AuCuInGaSe4 (I-4)

This crystal was derived from AgCuInGaTe4 (I-4) by replacing Ag by Au, then replacing Te by Se.

The geometry is from PBEsol (420 eV cutoff) under symmetry constraints. Values from the hybrid HSE06, the machine-learned potential PET-OMat-S and r2SCAN follow a separate relaxation.

Computing times, on virtual CPUs of a shared AMD EPYC server
Method | k-points | One run
PBEsol | 6×6×6 | 65 s on 1 CPU
r2SCAN | 6×6×6 | 44 s on 1 CPU
PBE0 | 3×3×3 | 1.8 min on 1 CPU
HSE06 | 3×3×3 | 1.8 min on 1 CPU
PET-OMat-S | n/a | under 1 s on 1 CPU
One run is the wall time to compute the 8-atom cell from scratch, at fixed geometry with those k-points, plus any analysis of its bands, orbitals and charges, which differs between methods. Semilocal runs correct the energies, forces and stresses of PBE0 and HSE06 for a coarse k-mesh, and a single run's time leaves them out.

The HSE06 k-mesh is coarse, which can put its gap about 0.1 eV off.

The crystal is tetragonal (I-4). Its primitive cell in POSCAR format:
AuCuInGaSe4
1.0
-2.905 2.905 5.7075
2.905 -2.905 5.7075
2.905 2.905 -5.7075
Cu Ga Au In Se
1 1 1 1 4
Direct
0.25 0.75 0.5
0.5 0.5 0
0 0 0
0.75 0.25 0.5
0.1526 0.6321 0.035
0.3679 0.4029 0.5205
0.5971 0.1176 0.965
0.8824 0.8474 0.4795

In has 4 Se at 2.62 Å; Ga has 4 Se at 2.44 Å; Cu has 4 Se at 2.39 Å.

At 0 K, PBEsol finds no imaginary vibration at the zone centre.

Property | Method and value
Band gap (eV) | PBEsol gives 0.00, HSE06 gives 0.59, r2SCAN gives 0.00
Formation energy (eV/atom) | PBEsol gives −0.353, HSE06 gives −0.512, PET-OMat-S gives −0.386, r2SCAN gives −0.475
Volume per atom (Å³) | PBEsol gives 24.08, HSE06 gives 24.69, PET-OMat-S gives 25.44, r2SCAN gives 24.53
Bulk modulus (GPa) | PBEsol gives 65, PET-OMat-S gives 55, r2SCAN gives 64
Harmonic-mean electron mass (m_e) | HSE06 gives 0.065
Harmonic-mean hole mass (m_e) | HSE06 gives 0.18
Shear modulus (GPa) | PBEsol gives 20, PET-OMat-S gives 20, r2SCAN gives 16

It has no band gap in PBEsol.